Crystal record: V4FeS8 (F-43m)

V4FeS8 was built from V4GaS8 (F-43m) by replacing Ga by Fe.

We optimised the atoms and lattice with plane-wave r2SCAN in VASP, keeping the symmetry. For comparison we relaxed it with PBEsol (VASP) and the machine-learned potential SevenNet-0.

Computing times, on virtual CPUs of a shared Intel Xeon server
Method | k-points | One run
r2SCAN (VASP) | 6×6×6 | not given
r2SCAN (GPAW) | 6×6×6 | 7.7 min on 8 CPUs
PBEsol (VASP) | 6×6×6 | not given
SCAN (VASP) | 6×6×6 | not given
SevenNet-0 | n/a | under 1 s on 1 CPU
One run is the wall time to compute the 13-atom cell from scratch, at fixed geometry with those k-points, plus any analysis of its bands, orbitals and charges, which differs between methods.

r2SCAN tends to overstate a metal's moments. The formation energy's elemental references include the S8 molecule. The density of states is a broadened average over interpolated bands, and can be 20% or more from the value at the Fermi level itself. The spins were started parallel, and another order may lie lower.

Property | Method and value
Formation energy (eV/atom) | r2SCAN gives −1.061, PBEsol gives −0.877, SevenNet-0 gives −0.846
Spin moment per atom (μB) | r2SCAN gives 0.77, PBEsol gives 0.35
Volume per atom (Å³) | r2SCAN gives 17.84, PBEsol gives 16.26, SevenNet-0 gives 17.01
Bulk modulus (GPa) | SevenNet-0 gives 74
Density of states within 0.4 eV of E_F (states/eV per atom) | r2SCAN gives 0.57, PBEsol gives 0.91

It has no band gap in r2SCAN, and the states at the Fermi level are mainly V d and Fe d. In GPAW, r2SCAN gives a density of states within 0.4 eV of E_F of 0.63 states/eV per atom.

At 0 K, SevenNet-0 finds no imaginary vibration at the zone centre.

data_V4FeS8
_symmetry_space_group_name_H-M 'F-43m'
_symmetry_Int_Tables_number 216
_cell_length_a 9.753
_cell_length_b 9.753
_cell_length_c 9.753
_cell_angle_alpha 90
_cell_angle_beta 90
_cell_angle_gamma 90
loop_
_atom_site_label
_atom_site_fract_x
_atom_site_fract_y
_atom_site_fract_z
S1 0.1347 0.1347 0.1347
S2 0.126 0.126 0.626
V1 0.1105 0.1105 0.3895
Fe1 0 0 0